Relaxed structures: CsNaTlBi

In CsNaTlBi, every Tl atom was replaced by In or Hg. Each began in the structure of CsNaTlBi, and the atoms and the lattice relaxed within its symmetry.

CsNaTlBi (R3m), relaxed in r2SCAN (VASP):
{"group": "R3m", "cell": {"a": 5.308, "c": 20.713}, "sites": [["Bi", "3a", 0, 0, 0.799], ["Cs", "3a", 0, 0, 0.9994], ["Na", "3a", 0, 0, 0.4771], ["Tl", "3a", 0, 0, 0.2091]]}

CsNaTlBi (R3m), relaxed in PBEsol (GPAW):
{"group": "R3m", "cell": {"a": 5.27, "c": 20.197}, "sites": [["Bi", "3a", 0, 0, 0.798], ["Cs", "3a", 0, 0, 0.9989], ["Na", "3a", 0, 0, 0.4792], ["Tl", "3a", 0, 0, 0.2085]]}

CsNaTlBi (R3m), relaxed in BEEF-vdW (VASP):
{"group": "R3m", "cell": {"a": 5.448, "c": 21.189}, "sites": [["Bi", "3a", 0, 0, 0.7971], ["Cs", "3a", 0, 0, 0.0003], ["Na", "3a", 0, 0, 0.4785], ["Tl", "3a", 0, 0, 0.2087]]}

CsNaTlBi (R3m), relaxed in r2SCAN+D4 (VASP):
{"group": "R3m", "cell": {"a": 5.288, "c": 20.551}, "sites": [["Bi", "3a", 0, 0, 0.7979], ["Cs", "3a", 0, 0, 0.999], ["Na", "3a", 0, 0, 0.4787], ["Tl", "3a", 0, 0, 0.209]]}

CsNaInBi (R3m), relaxed in PBEsol (GPAW):
{"group": "R3m", "cell": {"a": 5.225, "c": 20.495}, "sites": [["Bi", "3a", 0, 0, 0.8005], ["Cs", "3a", 0, 0, 0.9984], ["In", "3a", 0, 0, 0.2079], ["Na", "3a", 0, 0, 0.4778]]}

CsNaInBi (R3m), relaxed in BEEF-vdW (VASP):
{"group": "R3m", "cell": {"a": 5.391, "c": 21.529}, "sites": [["Bi", "3a", 0, 0, 0.2014], ["Cs", "3a", 0, 0, 0.0008], ["In", "3a", 0, 0, 0.7927], ["Na", "3a", 0, 0, 0.5205]]}

CsNaInBi (R3m), relaxed in r2SCAN+D4 (VASP):
{"group": "R3m", "cell": {"a": 5.233, "c": 21.005}, "sites": [["Bi", "3a", 0, 0, 0.7996], ["Cs", "3a", 0, 0, 0.9983], ["In", "3a", 0, 0, 0.2072], ["Na", "3a", 0, 0, 0.4794]]}

CsNaHgBi (R3m), unstable to distortion according to a learned potential, relaxed in PBEsol (GPAW):
{"group": "R3m", "cell": {"a": 5.277, "c": 19.869}, "sites": [["Bi", "3a", 0, 0, 0.7974], ["Cs", "3a", 0, 0, 0.9964], ["Hg", "3a", 0, 0, 0.1902], ["Na", "3a", 0, 0, 0.5006]]}

CsNaHgBi (R3m), unstable to distortion according to a learned potential, relaxed in BEEF-vdW (VASP):
{"group": "R3m", "cell": {"a": 5.501, "c": 20.602}, "sites": [["Bi", "3a", 0, 0, 0.7973], ["Cs", "3a", 0, 0, 0.9973], ["Hg", "3a", 0, 0, 0.1982], ["Na", "3a", 0, 0, 0.4918]]}

CsNaHgBi (R3m), unstable to distortion according to a learned potential, relaxed in r2SCAN+D4 (VASP):
{"group": "R3m", "cell": {"a": 5.286, "c": 20.106}, "sites": [["Bi", "3a", 0, 0, 0.7966], ["Cs", "3a", 0, 0, 0.9962], ["Hg", "3a", 0, 0, 0.1935], ["Na", "3a", 0, 0, 0.4983]]}
